Computed properties of Sc4CS3 (I4/mmm)

The starting structure is a calculated one, made by putting other elements into a structure from the Materials Project or the Crystallography Open Database and relaxing it with the learned potential PET-OMat.

The DFT code relaxed the cell in r2SCAN, with the DFT code's soft PAW datasets, plane waves to 500 eV, Gaussian smearing of 0.1 eV. A copy was also relaxed with the hybrid HSE06 and PBEsol.

Computing times, on virtual CPUs of a shared AMD EPYC server
Method | k-points | One run
r2SCAN | 10×10×10 | 60 s on 1 CPU
PBEsol | 10×10×10 | 39 s on 1 CPU
r2SCAN+SOC | 10×10×10 | 66 s on 2 CPUs
HSE06 | 8×8×8 | 29 s on 8 CPUs
One run is the wall time to compute the 8-atom cell from scratch, at fixed geometry with those k-points, plus any analysis of its bands, orbitals and charges, which differs between methods.

The formation energy's elemental references include diamond-cubic C and the S8 molecule. The resistivity is only the part that phonons cause in a perfect, ordered crystal, by the Boltzmann equation with harmonic phonons and no thermal expansion. In tests, half of 74 compounds measured 1.1 to 2 times r2SCAN's value, or 1.2 to 2.1 times PBEsol's, in part from their defects. A quarter measured more, carbides often several times as much, and a few about a third less than was computed. The mean over directions is the inverse of the mean conductivity, and is near a polycrystal's value. HSE06 tends to make a metal's bands too wide and its moments too large, so a GGA is often nearer to measurement.

The crystal is tetragonal, I4/mmm (No. 139), with a = 5.091 Å, c = 10.259 Å. Its sites are C 2a (0, 0, 0); S 2b (0, 0, 1/2), 4d (0, 1/2, 1/4); Sc 4c (0, 1/2, 0), 4e (0, 0, 0.2167).

Property | Method and value
Formation energy (eV/atom) | r2SCAN gives −1.842, HSE06 gives −1.752, PBEsol gives −1.688
Volume per atom (Å³) | r2SCAN gives 16.62, HSE06 gives 16.44, PBEsol gives 16.03
Resistivity from phonons at 300 K (mean over directions), in μΩ cm | r2SCAN gives 35.3, PBEsol gives 27.1
Bulk modulus (GPa) | PBEsol gives 115

It has no band gap in r2SCAN, and the states at the Fermi level are mainly Sc d. It has none in HSE06 either.

At 0 K, r2SCAN finds no imaginary vibration in a supercell of 64 atoms.